Relaxed structures: GeO2

A uniaxial stress strained GeO2 along [001]. Positive strain is tensile. The atoms and the rest of the lattice relaxed, so that the only stress is the imposed one.

GeO2 (P42/mnm), -1.2% uniaxial strain along [001], relaxed in PBEsol (VASP):
{"group": "P4_2/mnm", "cell": {"a": 4.445, "c": 2.852}, "sites": [["Ge", "2a", 0, 0, 0], ["O", "4f", 0.1936, 0.8064, 0.5]]}

GeO2 (P42/mnm), -2.4% uniaxial strain along [001], relaxed in PBEsol (VASP):
{"group": "P4_2/mnm", "cell": {"a": 4.465, "c": 2.818}, "sites": [["Ge", "2a", 0, 0, 0], ["O", "4f", 0.1935, 0.8065, 0.5]]}

GeO2 (P42/mnm), -3.6% uniaxial strain along [001], relaxed in PBEsol (VASP):
{"group": "P4_2/mnm", "cell": {"a": 4.485, "c": 2.783}, "sites": [["Ge", "2a", 0, 0, 0], ["O", "4f", 0.1934, 0.8066, 0.5]]}

GeO2 (P42/mnm), -3.6% uniaxial strain along [001], other dimensions held, relaxed in PBEsol (VASP):
{"group": "P4_2/mnm", "cell": {"a": 4.426, "c": 2.783}, "sites": [["Ge", "2a", 0, 0, 0], ["O", "4f", 0.1947, 0.8053, 0.5]]}
